Orthorhombic Ca2MgZnGa4Al2 from first principles

Ca2MgZnGa4Al2 was built from CaMgGa2Al (I-4m2) by replacing 50% of the Mg by Zn in an ordered pattern.

The geometry is from r2SCAN (our DFT code, 500 eV cutoff) under symmetry constraints. Values from the hybrid HSE06 (our DFT code) and PBEsol (our DFT code) follow a separate relaxation.

Computing times, on virtual CPUs of a shared AMD EPYC server
Method | k-points | One run
r2SCAN (our DFT code) | 6×6×6 | 90 s on 1 CPU
PBEsol (our DFT code) | 6×6×6 | 55 s on 1 CPU
TM (VASP) | 6×6×6 | not given
r2SCAN+SOC (our DFT code) | 6×6×6 | 2 min on 2 CPUs
HSE06 (our DFT code) | 6×6×6 | 68 s on 6 CPUs
One run is the wall time to compute the 10-atom cell from scratch, at fixed geometry with those k-points, plus any analysis of its bands, orbitals and charges, which differs between methods.

HSE06 tends to make a metal's bands too wide and its moments too large, so a GGA is often nearer to measurement. The density of states is a broadened average over interpolated bands, and can be 20% or more from the value at the Fermi level itself.

The crystal is orthorhombic (C222). Its primitive cell in extended XYZ format, in Å:
10
Lattice="-4.2247 4.2247 0 -4.2196 -4.2196 0 -2.1098 -2.1098 5.6008" pbc="T T T"
Zn -6.333 0.004 2.8
Mg -2.111 0.001 2.8
Al -4.223 2.114 2.8
Al -4.221 -2.109 2.8
Ca -4.218 4.218 0
Ca -4.228 0.009 0
Ga -8.391 -0.004 4.366
Ga -4.275 0.011 4.366
Ga -6.341 -2.054 1.235
Ga -6.326 2.062 1.235

Property | Method and value
Formation energy (eV/atom) | r2SCAN gives −0.424, HSE06 gives −0.383, PBEsol gives −0.378
Volume per atom (Å³) | r2SCAN gives 19.97, HSE06 gives 20.36, PBEsol gives 19.66
Bulk modulus (GPa) | HSE06 gives 60, PBEsol gives 62
Density of states within 0.4 eV of E_F (states/eV per atom) | r2SCAN gives 0.22, HSE06 gives 0.20, PBEsol gives 0.25
Shear modulus (GPa) | HSE06 gives 48, PBEsol gives 46
Debye temperature from elasticity (K) | HSE06 gives 411, PBEsol gives 400

It has no band gap in r2SCAN. It has none in HSE06 either.

At 0 K, r2SCAN finds no imaginary vibration at the zone centre. Its r2SCAN energy of mixing from CaMgGa2Al and CaZnGa2Al in the I-4m2 structure is +6 meV/atom.